Crystal record: CuHg2GaSe4 (Ama2)

This crystal was derived from CuHg2GaSe4 (I-4) by rearranging the Cu and Hg atoms into a pattern of space group Ama2.

Structure relaxed by r2SCAN in the program VASP. Also run on that structure: the hybrid HSE06 (VASP). Relaxed separately: PBEsol (GPAW).

Computing times, on virtual CPUs of a shared Intel Xeon server
Method | k-points | One run
r2SCAN (VASP) | 4×4×3 | not given
r2SCAN (GPAW) | 4×4×3 | 8.9 min on 8 CPUs
PBEsol (GPAW) | 4×4×3 | 2.5 min on 6 CPUs
mBEEF (VASP) | 4×4×3 | not given
SOGGA11-X (VASP) | 2×2×2 | not given
HSE06 (VASP) | 2×2×2 | not given
One run is the wall time to compute the 16-atom cell from scratch, at fixed geometry with those k-points, plus any analysis of its bands, orbitals and charges, which differs between methods.

Spin-orbit coupling is left out of the properties listed below, though the crystal holds Hg.

Property | Method and value
Band gap (eV) | r2SCAN gives 0.00, HSE06 gives 0.37, PBEsol gives 0.00
Formation energy (eV/atom) | r2SCAN gives −0.398, PBEsol gives −0.335
Volume per atom (Å³) | r2SCAN gives 25.40, PBEsol gives 25.02

It has no band gap in r2SCAN.

At 0 K, the machine-learned potential PET-OMat-S finds no imaginary vibration at the zone centre. In r2SCAN another ordering, of space group C2, lies 10 meV/atom lower.

The crystal is orthorhombic (Ama2). Its primitive cell in extended XYZ format, in Å:
16
Lattice="-2.9774 -2.9774 -5.7913 -2.9774 -2.9774 5.7913 -5.8913 5.8913 0" pbc="T T T"
Cu -2.977 -2.977 5.689
Cu -5.923 -0.032 5.689
Hg -5.923 -0.032 0.146
Hg -2.977 -2.977 0.146
Hg -8.748 0.089 2.903
Hg -3.098 -0.152 2.903
Ga -5.927 -2.982 2.894
Ga -5.919 2.918 2.894
Se -4.377 -1.432 -1.548
Se -7.242 1.595 4.454
Se -7.138 4.434 1.417
Se -7.443 -1.763 1.417
Se -7.469 1.368 -1.548
Se -4.604 -1.659 4.454
Se -4.709 -4.498 1.417
Se -4.403 1.699 1.417